Crystal record: SrHfF6 (Fm-3m)

SrHfF6 was modelled from SrTiF6 (R-3; itself a constructed crystal) by replacing Ti by Hf.

Method
Our DFT code relaxed the cell in r2SCAN, with our DFT code's soft PAW datasets, plane waves to 500 eV, Gaussian smearing of 0.02 eV. That geometry also served for the hybrid HSE06 (VASP). A copy was also relaxed with PBEsol (our DFT code).

Computing times, on virtual CPUs of a shared AMD EPYC server
Method | k-points | One run
r2SCAN (our DFT code) | 5×5×5 | 14 s on 1 CPU
PBEsol (our DFT code) | 5×5×5 | 10 s on 1 CPU
mBEEF (VASP) | 5×5×5 | not given
B3LYP (VASP) | 3×3×3 | not given
HSE06 (VASP) | 3×3×3 | not given
RPA@r2SCAN (VASP) | n/a | not given
HSE06+BSE (VASP) | 4×4×4 | not given
One run is the wall time to compute the 8-atom cell from scratch, at fixed geometry with those k-points, plus any analysis of its bands, orbitals and charges, which differs between methods. The time of a method with +BSE in its name includes its semilocal bands and screening, but not the run whose gap it borrows. The RPA's time for a cell covers about twenty starts of its program, on the primitive cell and several k-meshes, which count as one run.

Properties
Property | Method and value
Band gap (eV) | r2SCAN gives 8.05, HSE06 gives 9.29, PBEsol gives 7.35
Formation energy (eV/atom) | r2SCAN gives −4.133, PBEsol gives −3.862
Volume per atom (Å³) | r2SCAN gives 21.57, PBEsol gives 21.35
Mean static permittivity | r2SCAN gives 4.9, PBEsol gives 5.3
Bulk modulus (GPa) | PBEsol gives 52
Harmonic-mean electron mass (m_e) | r2SCAN gives 0.660, PBEsol gives 0.649

In r2SCAN the gap is direct; the valence edge is mainly F p; the conduction edge is mainly Sr s. LDA in the program GPAW has no result, as its relaxation didn't settle in 14 steps. TASK in the program GPAW has no result, as it didn't converge within the allowed steps. Excitons were added by the Bethe-Salpeter equation (HSE06+BSE, in VASP), on PBEsol bands moved rigidly to the gap of HSE06. In tests, such excitons' binding energies lay up to 35% above those of published calculations. The ions are held still. In a polar crystal their screening weakens the real binding, at times severalfold if it is well under 1 eV. The equation's k-mesh and limited bands can put its refractive index 5% off, or 10% near the absorption edge. HSE06's gap is often 1 to 3 eV too narrow in a wide-gap crystal, and about 1 eV in a thin film, which puts the excitons too low by as much, and an index up to 15% too high. In HSE06+BSE, the lowest direct exciton's binding energy is 3.41 eV, the lowest bright exciton's energy is 6.58 eV and the mean refractive index at 589 nm is 1.44. The binding energy counts from the smallest direct gap, and that exciton is dark or weak.

Experiment
A sample of this composition has been made, with a cell that fits Cmme (Keerthisinghe et al., 2023).

Stability
At 0 K, r2SCAN finds no imaginary vibration at the zone centre. The RPA's numerical error is about 5 meV per atom in a crystal with a clear gap and 15 in one without, or at times three times that, so it doesn't resolve smaller differences. In RPA@r2SCAN (VASP), at the r2SCAN geometry, this crystal's formation energy from the elements is −4.030 eV/atom.

Structure
The crystal is cubic (Fm-3m). Its primitive cell in extended XYZ format, in Å:
8
Lattice="3.1243 1.8038 5.102 -3.1243 1.8038 5.102 0 -3.6077 5.102" pbc="T T T"
F 0 -1.635 6.497
F 0 1.635 8.809
F -1.416 0.818 6.497
F 1.416 -0.818 8.809
F 1.416 0.818 6.497
F -1.416 -0.818 8.809
Hf 0 0 7.653
Sr 0 0 0

Sr has 6 F at 2.42 Å; Hf has 6 F at 2.00 Å.